Relaxed structures: PtSi

One point defect at a time was put into PtSi: Si vacancy; Si-on-Pt antisite. The perfect cell has 32 atoms. Its lattice was held, and the atoms relaxed.

A neutral Si-on-Pt antisite in PtSi (Pnma), 32-atom cell, relaxed in r2SCAN (VASP):
32
Lattice="-5.621 0 -5.9456 5.621 0 -5.9456 5.621 -7.2275 0" pbc="T T T"
Pt 0.029 -0.887 -10.761
Pt 2.851 -4.476 -9.991
Si 6.834 -6.324 -9.364
Si 1.009 -2.707 -9.436
Si 4.661 -4.535 -8.428
Si -0.96 -0.886 -8.428
Pt 2.813 -2.665 -7.786
Pt 2.677 -6.324 -7.742
Si 8.381 -6.324 -7.466
Pt 5.562 -6.324 -7.138
Pt 0.007 -2.697 -7.124
Pt 5.628 -2.724 -7.124
Si 1.802 -4.48 -6.476
Si -3.818 -0.941 -6.476
Si 7.475 -4.488 -6.37
Si 1.854 -0.933 -6.37
Si 3.754 -6.324 -5.474
Si -1.784 -2.768 -5.503
Si 3.836 -2.653 -5.503
Si 9.457 -6.324 -5.233
Pt 0.029 -4.534 -4.815
Pt 5.643 -4.536 -4.819
Pt 0.022 -0.884 -4.819
Pt 2.829 -4.439 -4.22
Pt -2.792 -0.982 -4.22
Pt 2.851 -0.945 -4.046
Si 1.009 -2.713 -3.491
Si 6.561 -6.324 -3.446
Si 4.61 -4.431 -2.553
Si -1.011 -0.99 -2.553
Pt 2.813 -2.755 -1.841
Pt 5.301 -6.324 -1.242
